Relaxed structures: Si2GeSn

One point defect at a time was put into Si2GeSn: Ge-on-Si antisite (next to 3 Ge and 1 Sn); Cu interstitial. The perfect cell has 32 atoms. Its lattice was held, and the atoms relaxed.

Si2GeSn (P1), relaxed in r2SCAN:
32
Lattice="-7.3662 -6.1175 -0.0317 -6.5991 2.0392 -6.6901 0.7671 -8.1567 -6.6585" pbc="T T T"
Sn -6.736 -6.117 -12.55
Ge -6.998 -8.156 -10.887
Ge -6.998 -4.078 -10.887
Si -9.466 -12.235 -10.485
Si -9.466 -8.156 -10.485
Ge -10.307 -10.196 -9.467
Ge -10.307 -6.118 -9.467
Si -5.425 -8.157 -8.999
Si -5.425 -4.079 -8.999
Si -5.67 -10.195 -7.703
Si -5.67 -6.117 -7.703
Si -5.67 -2.039 -7.703
Si -9.705 -10.196 -7.178
Si -9.705 -6.118 -7.178
Si -9.705 -2.039 -7.178
Si -2.339 -8.157 -7.147
Sn -3.552 -10.197 -6.26
Sn -3.552 -6.118 -6.26
Sn -10.918 -4.079 -6.292
Sn -3.552 -2.04 -6.26
Sn -7.503 -10.196 -5.891
Sn -7.503 -6.117 -5.891
Sn -7.503 -2.039 -5.891
Ge -7.765 -8.156 -4.228
Ge -7.765 -4.078 -4.228
Si -2.867 -6.117 -3.795
Si -2.867 -2.039 -3.795
Ge -3.707 -4.079 -2.776
Ge -3.707 -0.001 -2.776
Si -6.192 -8.157 -2.34
Si -6.192 -4.079 -2.34
Si -6.437 -6.117 -1.044

A neutral Ge-on-Si antisite (next to 3 Ge and 1 Sn) in Si2GeSn (P1), 32-atom cell, relaxed in r2SCAN:
32
Lattice="-7.3662 -6.1175 -0.0317 -6.5991 2.0392 -6.6901 0.7671 -8.1567 -6.6585" pbc="T T T"
Sn -6.733 -6.118 -12.549
Ge -7 -8.155 -10.883
Ge -7 -4.077 -10.888
Ge -9.464 -12.235 -10.474
Si -9.468 -8.147 -10.483
Ge -10.307 -6.114 -9.47
Ge -10.322 -10.161 -9.446
Si -5.43 -8.166 -8.996
Si -5.434 -4.072 -8.995
Si -5.675 -10.203 -7.702
Si -5.667 -6.121 -7.71
Si -5.674 -2.029 -7.706
Si -9.714 -10.188 -7.165
Si -9.702 -6.12 -7.184
Si -9.701 -2.037 -7.179
Si -2.344 -8.165 -7.131
Sn -3.56 -10.205 -6.254
Sn -3.555 -6.118 -6.26
Sn -10.92 -4.08 -6.318
Sn -3.56 -2.03 -6.254
Sn -7.507 -10.197 -5.891
Sn -7.497 -6.122 -5.901
Sn -7.499 -2.029 -5.894
Ge -7.764 -8.155 -4.233
Ge -7.716 -4.076 -4.248
Si -2.866 -6.118 -3.796
Si -2.864 -2.048 -3.794
Ge -3.697 -4.083 -2.776
Ge -3.719 -0.038 -2.754
Si -6.192 -8.155 -2.348
Si -6.178 -4.08 -2.344
Si -6.444 -6.117 -1.057

A neutral Ge-on-Si antisite (next to 3 Ge and 1 Sn) in Si2GeSn (P1), 32-atom cell, relaxed in PBEsol:
32
Lattice="-7.3363 -6.1106 -0.0375 -6.5777 2.0369 -6.6738 0.7586 -8.1475 -6.6363" pbc="T T T"
Sn -6.712 -6.111 -12.507
Ge -6.981 -4.073 -10.854
Ge -6.982 -8.145 -10.849
Si -9.437 -8.137 -10.455
Ge -9.43 -12.222 -10.444
Ge -10.28 -6.106 -9.456
Ge -10.295 -10.148 -9.43
Si -5.414 -8.158 -8.968
Si -5.418 -4.067 -8.967
Si -5.66 -10.191 -7.689
Si -5.651 -6.114 -7.698
Si -5.658 -2.025 -7.693
Si -9.666 -6.114 -7.17
Si -9.664 -2.036 -7.164
Si -9.678 -10.177 -7.149
Si -2.338 -8.156 -7.109
Sn -10.883 -4.076 -6.308
Sn -3.553 -10.195 -6.237
Sn -3.548 -6.112 -6.244
Sn -3.554 -2.028 -6.238
Sn -7.477 -10.186 -5.871
Sn -7.467 -6.115 -5.882
Sn -7.469 -2.025 -5.874
Ge -7.736 -8.146 -4.222
Ge -7.687 -4.071 -4.237
Si -2.856 -6.111 -3.784
Si -2.853 -2.047 -3.783
Ge -3.69 -4.079 -2.778
Ge -3.713 -0.04 -2.755
Si -6.166 -8.145 -2.343
Si -6.151 -4.075 -2.339
Si -6.42 -6.11 -1.065

A neutral Cu interstitial in Si2GeSn (P1), 32-atom cell, relaxed in r2SCAN:
33
Lattice="-7.3662 -6.1175 -0.0317 -6.5991 2.0392 -6.6901 0.7671 -8.1567 -6.6585" pbc="T T T"
Sn -6.688 -6.087 -12.527
Ge -6.957 -8.111 -10.843
Ge -6.962 -4.078 -10.834
Si -9.419 -8.115 -10.47
Si -9.387 -12.198 -10.425
Ge -10.297 -10.149 -9.473
Ge -10.251 -6.079 -9.444
Si -5.371 -8.106 -8.984
Si -12.715 -6.077 -8.968
Si -5.416 -4.056 -8.955
Cu -7.786 -10.988 -8.733
Si -5.68 -10.152 -7.721
Si -5.607 -6.086 -7.672
Si -5.579 -2.019 -7.67
Si -9.54 -10.247 -7.19
Si -9.638 -6.102 -7.151
Si -2.299 -8.175 -7.127
Si -9.619 -2.036 -7.148
Sn -3.422 -2.072 -6.264
Sn -3.524 -10.216 -6.247
Sn -3.477 -6.114 -6.249
Sn -10.843 -4.063 -6.242
Sn -7.439 -6.104 -5.856
Sn -7.411 -1.97 -5.853
Sn -7.387 -10.147 -5.745
Ge -7.661 -4.022 -4.208
Ge -7.709 -8.084 -4.131
Si -2.808 -6.088 -3.776
Si -2.797 -2.016 -3.769
Ge -3.656 0.028 -2.76
Ge -3.614 -4.056 -2.744
Si -6.114 -4.052 -2.308
Si -6.367 -6.079 -0.995

A neutral Cu interstitial in Si2GeSn (P1), 32-atom cell, relaxed in PBEsol:
33
Lattice="-7.3363 -6.1106 -0.0375 -6.5777 2.0369 -6.6738 0.7586 -8.1475 -6.6363" pbc="T T T"
Sn -6.676 -6.074 -12.487
Ge -6.944 -8.093 -10.8
Ge -6.952 -4.066 -10.804
Si -9.347 -12.169 -10.387
Si -9.394 -8.097 -10.442
Ge -10.281 -10.127 -9.459
Ge -10.222 -6.06 -9.429
Si -5.352 -8.081 -8.954
Si -12.663 -6.057 -8.938
Si -5.41 -4.04 -8.931
Cu -7.737 -10.984 -8.736
Si -5.674 -10.123 -7.701
Si -5.593 -6.066 -7.658
Si -5.558 -2.01 -7.656
Si -9.47 -10.282 -7.194
Si -2.301 -8.2 -7.107
Si -9.613 -6.12 -7.134
Si -9.578 -2.067 -7.132
Sn -3.398 -2.119 -6.259
Sn -3.526 -10.243 -6.23
Sn -3.469 -6.13 -6.239
Sn -10.812 -4.083 -6.217
Sn -7.416 -6.096 -5.841
Sn -7.376 -1.95 -5.834
Sn -7.348 -10.117 -5.71
Ge -7.625 -4.009 -4.209
Ge -7.685 -8.058 -4.105
Si -2.807 -6.066 -3.77
Si -2.793 -2.005 -3.763
Ge -3.648 0.039 -2.762
Ge -3.613 -4.039 -2.74
Si -6.095 -4.036 -2.297
Si -6.344 -6.059 -0.996
